Monoclinic Ni4GeSi3 from first principles

This crystal was derived from Pt4GeSi3 (P21/m; itself made from PtSi by substitution) by replacing Pt by Ni.

How was it computed?
VASP relaxed the cell in PBEsol, with PBE PAW potentials (Si, Ni, Ge_d), a 500 eV cutoff, Gaussian smearing of 0.1 eV. A copy was also relaxed with the machine-learned potential SevenNet-0.

Computing times, on virtual CPUs of a shared server
Method | k-points | One run
PBEsol (VASP) | 4×9×4 | 2.9 min on 4 CPUs
TPSS (VASP) | 4×9×4 | 2.6 min on 8 CPUs
SevenNet-0 | n/a | under 1 s on 1 CPU
One run is the wall time to compute the 16-atom cell from scratch, at fixed geometry with those k-points, plus any analysis of its bands, orbitals and charges, which differs between methods.

The density of states is a broadened average over interpolated bands, and can be 20% or more from the value at the Fermi level itself. The properties listed below are for a state with no moment on Ni.

Where are the atoms?
The crystal is monoclinic (P21/m). Its primitive cell in POSCAR format:
Ni4GeSi3
1.0
7.5994 0 -0.1051
0 3.3686 0
-0.511 0 7.5975
Si Ge Ni
6 2 8
Direct
0.0466 0.25 0.1305
0.4499 0.75 0.3665
0.6314 0.25 0.0458
0.5501 0.25 0.6335
0.9534 0.75 0.8695
0.3686 0.75 0.9542
0.8602 0.75 0.4524
0.1398 0.25 0.5476
0.6518 0.25 0.3445
0.8385 0.75 0.1462
0.8469 0.25 0.6705
0.6522 0.75 0.8419
0.1615 0.25 0.8538
0.3482 0.75 0.6555
0.3478 0.25 0.1581
0.1531 0.75 0.3295

What does the calculation predict?
Formation energy (eV/atom): PBEsol gives −0.533, SevenNet-0 gives −0.455
Volume per atom (Å³): PBEsol gives 12.14, SevenNet-0 gives 12.54
Bulk modulus (GPa): SevenNet-0 gives 156
Density of states within 0.4 eV of E_F (states/eV per atom): PBEsol gives 0.29

It has no band gap in PBEsol, and the states at the Fermi level are mainly Ni d.

What is known of its stability?
At 0 K, SevenNet-0 finds no imaginary vibration in a supercell of 64 atoms.